Hexagonal CaNiGa9 from first principles

The starting structure is that of CaNiAl9 (P63/mmc), with Al replaced by Ga.

VASP relaxed the atoms and the lattice in PBE, with PBE PAW potentials (Ca_pv, Ni_pv, Ga_d), a 520 eV cutoff, Gaussian smearing of 0.1 eV and 4×4×3 k-points along the computed cell's own vectors. The spins are collinear and spin–orbit coupling is left out, so no moment has an orbital part. An atom's moment is the part within a sphere round it, so the atoms' moments needn't add up to the cell's.

Computing times, on virtual CPUs of a shared server
Method | k-points | Work | Runs | Total CPU time
PBE (VASP) | 4×4×3 | 1 cell of 22 atoms, relaxed | 4 | 2.3 h
A total includes any relaxation, mostly from another method's geometry, and further runs for band edges, spin states, other properties or references, whose cells and meshes can differ.

The PBE formation energy is against the pure elements, each relaxed by the same method, and has no fitted corrections. In a test on known compounds, such values lay typically 0.05 eV per atom from measured enthalpies, and over 0.18 in one case of ten. It doesn't show whether the crystal is stable against other compounds.

The crystal is hexagonal (P63/mmc). Its 22-atom cell in fractional coordinates:
a, b, c = 7.7, 7.7, 7.86 Å; α, β, γ = 90°, 90°, 120°
Ca 0 0 0.75
Ca 0 0 0.25
Ni 0.6667 0.3333 0.25
Ni 0.3333 0.6667 0.75
Ga 0.9571 0.4785 0.75
Ga 0.4785 0.9571 0.25
Ga 0.4785 0.5215 0.25
Ga 0.5215 0.4785 0.75
Ga 0.5215 0.0429 0.75
Ga 0.0429 0.5215 0.25
Ga 0.4111 0.2055 0.0098
Ga 0.2055 0.4111 0.5098
Ga 0.2055 0.7945 0.5098
Ga 0.7945 0.2055 0.0098
Ga 0.7945 0.5889 0.0098
Ga 0.5889 0.7945 0.9902
Ga 0.2055 0.4111 0.9902
Ga 0.5889 0.7945 0.5098
Ga 0.2055 0.7945 0.9902
Ga 0.7945 0.2055 0.4902
Ga 0.4111 0.2055 0.4902
Ga 0.7945 0.5889 0.4902

Spin moments in μB, in the same order of atoms:
PBE: 0.00 0.00 0.00 0.00 0.00 0.00 0.00 0.00 0.00 0.00 0.00 0.00 0.00 0.00 0.00 0.00 0.00 0.00 0.00 0.00 0.00 0.00

Net spin moment of the 22-atom cell: PBE gives 0.00 μB
Formation energy: PBE gives −0.236 eV/atom
Volume: PBE gives 18.35 Å³ per atom

In PBE the state given has no atom with a moment of 0.1 μB or more, and no gap or one of under 0.1 eV. Its spins started with sizes of 1.5 μB on Ni. The crystal was first relaxed from a start with parallel spins, and one other pattern of signs was then tried at that geometry. That ended with much the same moments as the first. An order that wasn't tried may lie lower. The relaxation kept the symmetry of the atoms and their starting spins. Any distortions of under 0.02 Å were then averaged out.